Cubic TiWIrAl from first principles

This crystal was built from TiWRuAl (F-43m; itself made from TiRu2Al by substitution) by replacing Ru by Ir.

How was it computed?
The geometry is from PBEsol (420 eV cutoff) under symmetry constraints. Values from the machine-learned potential PET-MAD-S 1.6 follow a separate relaxation.

Computing times, on virtual CPUs of a shared Intel Xeon (Granite Rapids) server
Method | k-points | One run
PBEsol | 10×10×10 | 19 s on 1 CPU
r2SCAN | 10×10×10 | 12 s on 1 CPU
PET-MAD-S 1.6 | n/a | under 1 s on 1 CPU
One run is the wall time to compute the 4-atom cell from scratch, at fixed geometry with those k-points, plus any analysis of its bands, orbitals and charges, which differs between methods.

The plasma energy is the unscreened one, from the bands' slopes on the Fermi surface, which was sampled on a fine grid of its own, and not on the k-mesh. It is not the plasmon's energy, which is shifted by transitions between bands. Among metals that have been measured, Drude fits to optical data mostly come within 10% of such values for simple and noble metals. They are up to about 40% lower for transition metals and their compounds, and lower still for strongly correlated ones. Spin-orbit coupling can matter with Ir and W: in tests on metals with 5d elements, it lowered the plasma energy by 5% typically and 17% at most. The resistivity is only the part that phonons cause in a perfect, ordered crystal, by the Boltzmann equation with harmonic phonons and no thermal expansion. In tests, half of 39 compounds measured 1.2 to 2 times PBEsol's, in part from their defects. A third measured more, carbides often several times as much, and a few somewhat less. Spin-orbit coupling is left out, and can matter with Ir or W: in tests with Ta, W, Re, Ir and Pt, leaving it out put the resistivity 4 to 36% low. With a mean free path under about 3 nm a real metal's resistivity begins to saturate. That is left out, and may be why PBEsol puts titanium's and vanadium's about 25% high.

Where are the atoms?
The crystal is cubic (F-43m). Its primitive cell in extended XYZ format, in Å:
4
Lattice="0 3.0752 3.0752 3.0752 0 3.0752 3.0752 3.0752 0" pbc="T T T"
Al 0 0 0
Ti 3.075 3.075 3.075
Ir 1.538 1.538 1.538
W 4.613 4.613 4.613

What is known of its stability?
At 0 K, PBEsol finds no imaginary vibration in a supercell of 108 atoms.

What does the calculation predict?
Property | PBEsol | PET-MAD-S 1.6
Formation energy (eV/atom) | −0.347 | −0.362
Volume per atom (Å³) | 14.54 | 14.88
Resistivity from phonons at 300 K (mean over directions), in μΩ cm | 30.8 | n/a
Drude plasma energy (mean over directions), in eV | 4.92 | n/a

It has no band gap in PBEsol.